Computed properties of CsHSe (I4mm)

The starting structure is a calculated one from the Alexandria database (agm001847617).

We optimised the atoms and lattice with plane-wave r2SCAN+rVV10 in VASP, keeping the symmetry. We then ran the hybrid HSE06 (VASP) and RPA@r2SCAN (VASP) on the result. For comparison we relaxed it with rev-vdW-DF2 (Quantum ESPRESSO).

Computing times, on virtual CPUs of a shared Intel Xeon server
Method | k-points | One run
r2SCAN+rVV10 (VASP) | 8×8×8 | not given
rev-vdW-DF2 (Quantum ESPRESSO) | 8×8×8 | 3.2 min on 2 CPUs
TM (VASP) | 8×8×8 | not given
GLLB-SC (GPAW) | 8×8×8 | not given
HSEsol (VASP) | 5×5×5 | not given
HSE06 (VASP) | 5×5×5 | not given
RPA@r2SCAN (VASP) | n/a | not given
HSE06+BSE (VASP) | 9×9×9 | not given
One run is the wall time to compute the 3-atom cell from scratch, at fixed geometry with those k-points, plus any analysis of its bands, orbitals and charges, which differs between methods. The time of a method with +BSE in its name includes its semilocal bands and screening, but not the run whose gap it borrows. The RPA's time for a cell covers about twenty starts of its program, on the primitive cell and several k-meshes, which count as one run.

The RPA's numerical error is about 5 meV per atom in a crystal with a clear gap and 15 in one without, or at times three times that, so it doesn't resolve smaller differences.

The crystal is tetragonal, I4mm (No. 107), with a = 5.159 Å, c = 8.056 Å. Its sites are H 2a (0, 0, 0.391); Se 2a (0, 0, 0.573); Cs 2a (0, 0, 0.003).

At 0 K, rev-vdW-DF2 finds it unstable, with imaginary vibration at the zone centre (down to 40i cm⁻¹).

Band gap (eV): r2SCAN+rVV10 gives 2.83, HSE06 gives 3.54, rev-vdW-DF2 gives 2.29
Formation energy (eV/atom): r2SCAN+rVV10 gives −0.807, rev-vdW-DF2 gives −0.702, RPA@r2SCAN gives −0.819
Volume per atom (Å³): r2SCAN+rVV10 gives 35.73, rev-vdW-DF2 gives 35.83
Harmonic-mean electron mass (m_e): r2SCAN+rVV10 gives 0.406, rev-vdW-DF2 gives 0.394
Highest TO phonon at Γ (cm⁻¹): rev-vdW-DF2 gives 2303

In r2SCAN+rVV10 the gap is direct; the valence edge is mainly Se p; the conduction edge is mainly Se s and Se p. GLLB-SC in the program GPAW disagrees on the band gap, giving 5.40 eV. LDA in the program GPAW disagrees on the volume per atom, giving 32.47 Å³. Excitons were added by the Bethe-Salpeter equation (HSE06+BSE, in VASP), on r2SCAN bands moved rigidly to the gap of HSE06. In tests, such excitons' binding energies lay 10 to 90% above those of published calculations. The ions are held still. In a polar crystal their screening weakens the real binding, at times severalfold if it is well under 1 eV. HSE06's gap is often 1 to 3 eV too narrow in a wide-gap crystal, and about 1 eV in a thin film, which puts the excitons too low by as much, and an index up to 15% too high. In HSE06+BSE, the lowest direct exciton's binding energy is 1.04 eV and the lowest bright exciton's energy is 2.49 eV. The binding energy counts from the smallest direct gap, and that exciton is bright.